Tetragonal Ni8CuRhAl10 from first principles

Ni8CuRhAl10 was derived from Ni4AgAl5 (P4/mmm) by replacing Ag by Rh, then replacing 50% of the Rh by Cu in an ordered pattern.

We optimised the atoms and lattice with plane-wave r2SCAN in VASP, keeping the symmetry. For comparison we relaxed it with the machine-learned potential MACE-MPA-0.

Computing times, on virtual CPUs of a shared AMD EPYC server
Method | k-points | One run
r2SCAN (VASP) | 8×8×8 | 6 min on 16 CPUs
MACE-MPA-0 | n/a | under 1 s on 1 CPU
One run is the wall time to compute the 20-atom cell from scratch, at fixed geometry with those k-points, plus any analysis of its bands, orbitals and charges, which differs between methods.

The properties listed below are for a state with no moment on Ni. The density of states is a broadened average over interpolated bands, and can be 20% or more from the value at the Fermi level itself.

The crystal is tetragonal (I4/mmm). Its primitive cell in extended XYZ format, in Å:
20
Lattice="-2.8724 2.8724 0 -2.8724 -2.8724 0 2.8724 0 14.5495" pbc="T T T"
Al -1.436 -1.436 7.275
Al -1.436 1.436 7.275
Al -1.436 -1.436 1.574
Al -1.436 1.436 1.574
Al -1.436 -1.436 12.975
Al -1.436 1.436 12.975
Al -1.436 -1.436 4.423
Al -1.436 1.436 4.423
Al -1.436 -1.436 10.126
Al -1.436 1.436 10.126
Ni 0 0 3.014
Ni -2.872 0 2.977
Ni 0 0 11.572
Ni -2.872 0 11.535
Ni 0 0 5.85
Ni -2.872 0 5.855
Ni 0 0 8.695
Ni -2.872 0 8.699
Cu 0 0 0
Rh -2.872 0 0

Property | r2SCAN | MACE-MPA-0
Formation energy (eV/atom) | −0.695 | −0.658
Volume per atom (Å³) | 12.00 | 12.27
Bulk modulus (GPa) | n/a | 171
Density of states within 0.4 eV of E_F (states/eV per atom) | 0.41 | n/a

It has no band gap in r2SCAN.

At 0 K, MACE-MPA-0 finds no imaginary vibration in a supercell of 80 atoms.